Relaxed structures from a DFT study of Sb on As's site in GaAs (F-43m)

They can include metastable forms and reference structures, such as a clean host or a free molecule. Learned potentials proposed many of the starting structures, and made any amorphous part.

A periodic cell (As26Ga27Sb), relaxed in r2SCAN:
54
Lattice="-8.502 0 8.502 0 8.502 8.502 -8.502 8.502 0" pbc="T T T"
Ga -2.834 2.833 0
Ga -5.668 5.669 0.001
Ga -2.834 0.003 2.831
Ga -5.664 2.838 2.834
Ga -8.498 5.668 2.832
Ga -0.065 2.905 2.901
Ga -5.598 8.435 2.902
As -4.246 4.255 4.251
As -7.083 7.071 4.269
As -9.932 9.918 4.268
Ga -5.668 0.003 5.663
Ga -2.831 2.835 5.666
Ga -11.335 5.669 5.668
Ga -5.669 5.666 5.666
Ga -8.498 8.505 5.671
Ga -5.667 11.334 5.67
As -7.089 4.269 7.068
As -9.917 7.087 7.085
As -4.246 7.082 7.081
As -12.732 9.919 7.065
As -7.082 9.921 7.088
As -9.917 12.755 7.084
Ga -5.596 2.907 8.43
Ga -0.065 8.437 8.434
Ga -8.498 5.673 8.502
Ga -11.332 8.505 8.503
Ga -5.661 8.499 8.497
Ga -8.502 11.339 8.5
Ga -11.332 14.17 8.502
As -9.931 4.269 9.913
As -12.732 7.07 9.919
As -7.082 7.091 9.918
Sb -15.58 9.924 9.918
As -9.915 9.921 9.919
As -4.251 9.921 9.918
As -12.732 12.773 9.924
As -7.082 12.754 9.918
As -9.933 15.572 9.92
Ga -11.333 5.668 11.333
Ga -5.667 5.673 11.332
Ga -8.504 8.5 11.337
Ga -11.332 11.334 11.335
As -7.082 9.921 12.748
As -9.917 7.083 12.755
As -12.734 9.922 12.77
As -15.578 12.772 12.77
As -9.917 12.756 12.753
As -12.75 15.589 12.752
Ga -11.333 8.503 14.169
Ga -8.499 11.333 14.165
Ga -17 14.169 14.17
As -9.931 9.924 15.571
As -12.751 12.755 15.588
As -15.583 15.574 15.569

A periodic cell (As63Ga64Sb), relaxed in r2SCAN:
128
Lattice="-11.336 0 11.336 0 11.336 11.336 -11.336 11.336 0" pbc="T T T"
Ga -5.67 2.836 2.836
Ga -8.501 5.666 2.835
Ga -2.846 5.679 2.833
Ga -5.657 8.49 2.835
Ga -0.076 2.909 2.909
Ga -8.428 11.261 2.908
As -4.251 4.253 4.252
As -7.084 7.084 4.252
As -9.919 9.895 4.275
As -12.778 12.753 4.276
Ga -8.5 2.836 5.665
Ga -2.846 2.835 5.68
Ga -11.337 5.669 5.669
Ga -5.668 5.667 5.667
Ga 0 5.679 5.679
Ga -14.17 8.502 5.668
Ga -8.501 8.49 5.679
Ga -2.834 8.502 5.667
Ga -17.003 11.336 5.669
Ga -11.334 11.338 5.673
Ga -5.657 11.335 5.679
Ga -8.505 14.166 5.673
As -7.084 4.253 7.084
As -9.919 7.085 7.085
As -4.251 7.086 7.085
As -12.754 9.919 7.086
As -7.084 9.918 7.085
As -15.587 12.753 7.085
As -9.92 12.753 7.091
As -12.754 15.589 7.086
Ga -5.657 2.835 8.49
Ga -14.171 5.668 8.501
Ga -8.503 5.678 8.491
Ga -2.833 5.668 8.502
Ga -17.005 8.502 8.502
Ga -11.336 8.5 8.5
Ga -5.668 8.502 8.502
Ga -0.001 8.49 8.49
Ga -14.172 11.335 8.501
Ga -8.5 11.334 8.504
Ga -2.845 11.336 8.49
Ga -11.338 14.172 8.504
As -9.922 4.274 9.895
As -12.754 7.086 9.918
As -7.083 7.085 9.917
As -15.587 9.919 9.918
As -9.921 9.918 9.918
As -4.251 9.918 9.917
As -18.397 12.753 9.894
As -12.754 12.752 9.918
As -7.084 12.755 9.918
As -15.586 15.589 9.918
As -9.918 15.589 9.918
As -12.754 18.421 9.918
Ga -8.426 2.91 11.26
Ga -17.003 5.67 11.335
Ga -11.334 5.674 11.338
Ga -5.657 5.679 11.336
Ga -14.172 8.5 11.335
Ga -8.499 8.504 11.333
Ga -2.846 8.489 11.335
Ga -17 11.338 11.338
Ga -11.337 11.336 11.336
Ga -5.67 11.334 11.333
Ga -0.075 11.261 11.262
Ga -14.169 14.172 11.334
Ga -8.502 14.171 11.335
Ga -2.839 14.166 11.339
Ga -11.338 17.002 11.334
Ga -8.505 19.835 11.338
As -12.776 4.275 12.751
As -15.587 7.085 12.753
As -9.919 7.094 12.753
As -18.397 9.895 12.754
As -12.755 9.918 12.751
As -7.084 9.918 12.754
Sb -21.255 12.756 12.752
As -15.581 12.753 12.752
As -9.919 12.754 12.753
As -4.258 12.753 12.754
As -18.397 15.611 12.754
As -12.755 15.589 12.754
As -7.084 15.589 12.751
As -15.588 18.421 12.753
As -9.919 18.416 12.753
As -12.778 21.231 12.752
Ga -8.505 5.674 14.166
Ga -11.339 8.504 14.173
Ga -14.169 11.334 14.172
Ga -8.502 11.336 14.17
Ga -2.839 11.338 14.167
Ga -17 14.166 14.167
Ga -11.337 14.171 14.17
Ga -14.172 17.005 14.171
Ga -17.003 19.836 14.17
Ga -11.334 19.834 14.167
As -12.755 7.085 15.589
As -15.587 9.918 15.588
As -9.918 9.918 15.588
As -18.398 12.753 15.61
As -12.754 12.755 15.588
As -7.084 12.752 15.588
As -21.253 15.611 15.61
As -15.588 15.587 15.587
As -9.921 15.589 15.588
As -18.42 18.421 15.587
As -12.753 18.421 15.587
As -15.588 21.255 15.587
Ga -11.339 11.333 17.001
Ga -14.172 14.17 17.005
Ga -17.004 17.004 17.004
Ga -19.837 19.836 17.005
As -12.754 9.918 18.421
As -15.587 12.753 18.421
As -9.919 12.752 18.414
As -18.421 15.587 18.421
As -12.754 15.588 18.421
As -21.255 18.421 18.42
As -15.587 18.422 18.421
As -18.42 21.255 18.42
Ga -8.505 11.338 19.832
Ga -17.003 14.17 19.836
Ga -11.334 14.166 19.832
Ga -19.837 17.005 19.836
As -12.776 12.754 21.232
As -21.256 21.232 21.23
As -15.587 15.587 21.255
As -18.422 18.422 21.255

A periodic cell (As26Ga27Sb), relaxed in HSE06:
54
Lattice="-8.502 0 8.502 0 8.502 8.502 -8.502 8.502 0" pbc="T T T"
Ga -2.834 2.833 0
Ga -5.668 5.669 0.001
Ga -2.834 0.003 2.831
Ga -5.664 2.838 2.834
Ga -8.498 5.668 2.832
Ga -0.065 2.905 2.901
Ga -5.598 8.435 2.902
As -4.246 4.255 4.251
As -7.083 7.071 4.269
As -9.932 9.918 4.268
Ga -5.668 0.003 5.663
Ga -2.831 2.835 5.666
Ga -11.335 5.669 5.668
Ga -5.669 5.666 5.666
Ga -8.498 8.505 5.671
Ga -5.667 11.334 5.67
As -7.089 4.269 7.068
As -9.917 7.087 7.085
As -4.246 7.082 7.081
As -12.732 9.919 7.065
As -7.082 9.921 7.088
As -9.917 12.755 7.084
Ga -5.596 2.907 8.43
Ga -0.065 8.437 8.434
Ga -8.498 5.673 8.502
Ga -11.332 8.505 8.503
Ga -5.661 8.499 8.497
Ga -8.502 11.339 8.5
Ga -11.332 14.17 8.502
As -9.931 4.269 9.913
As -12.732 7.07 9.919
As -7.082 7.091 9.918
Sb -15.58 9.924 9.918
As -9.915 9.921 9.919
As -4.251 9.921 9.918
As -12.732 12.773 9.924
As -7.082 12.754 9.918
As -9.933 15.572 9.92
Ga -11.333 5.668 11.333
Ga -5.667 5.673 11.332
Ga -8.504 8.5 11.337
Ga -11.332 11.334 11.335
As -7.082 9.921 12.748
As -9.917 7.083 12.755
As -12.734 9.922 12.77
As -15.578 12.772 12.77
As -9.917 12.756 12.753
As -12.75 15.589 12.752
Ga -11.333 8.503 14.169
Ga -8.499 11.333 14.165
Ga -17 14.169 14.17
As -9.931 9.924 15.571
As -12.751 12.755 15.588
As -15.583 15.574 15.569

A periodic cell (As26Ga27Sb), relaxed in DD-RSH-CAM:
54
Lattice="-8.502 0 8.502 0 8.502 8.502 -8.502 8.502 0" pbc="T T T"
Ga -2.834 2.833 0
Ga -5.668 5.669 0.001
Ga -2.834 0.003 2.831
Ga -5.664 2.838 2.834
Ga -8.498 5.668 2.832
Ga -0.065 2.905 2.901
Ga -5.598 8.435 2.902
As -4.246 4.255 4.251
As -7.083 7.071 4.269
As -9.932 9.918 4.268
Ga -5.668 0.003 5.663
Ga -2.831 2.835 5.666
Ga -11.335 5.669 5.668
Ga -5.669 5.666 5.666
Ga -8.498 8.505 5.671
Ga -5.667 11.334 5.67
As -7.089 4.269 7.068
As -9.917 7.087 7.085
As -4.246 7.082 7.081
As -12.732 9.919 7.065
As -7.082 9.921 7.088
As -9.917 12.755 7.084
Ga -5.596 2.907 8.43
Ga -0.065 8.437 8.434
Ga -8.498 5.673 8.502
Ga -11.332 8.505 8.503
Ga -5.661 8.499 8.497
Ga -8.502 11.339 8.5
Ga -11.332 14.17 8.502
As -9.931 4.269 9.913
As -12.732 7.07 9.919
As -7.082 7.091 9.918
Sb -15.58 9.924 9.918
As -9.915 9.921 9.919
As -4.251 9.921 9.918
As -12.732 12.773 9.924
As -7.082 12.754 9.918
As -9.933 15.572 9.92
Ga -11.333 5.668 11.333
Ga -5.667 5.673 11.332
Ga -8.504 8.5 11.337
Ga -11.332 11.334 11.335
As -7.082 9.921 12.748
As -9.917 7.083 12.755
As -12.734 9.922 12.77
As -15.578 12.772 12.77
As -9.917 12.756 12.753
As -12.75 15.589 12.752
Ga -11.333 8.503 14.169
Ga -8.499 11.333 14.165
Ga -17 14.169 14.17
As -9.931 9.924 15.571
As -12.751 12.755 15.588
As -15.583 15.574 15.569
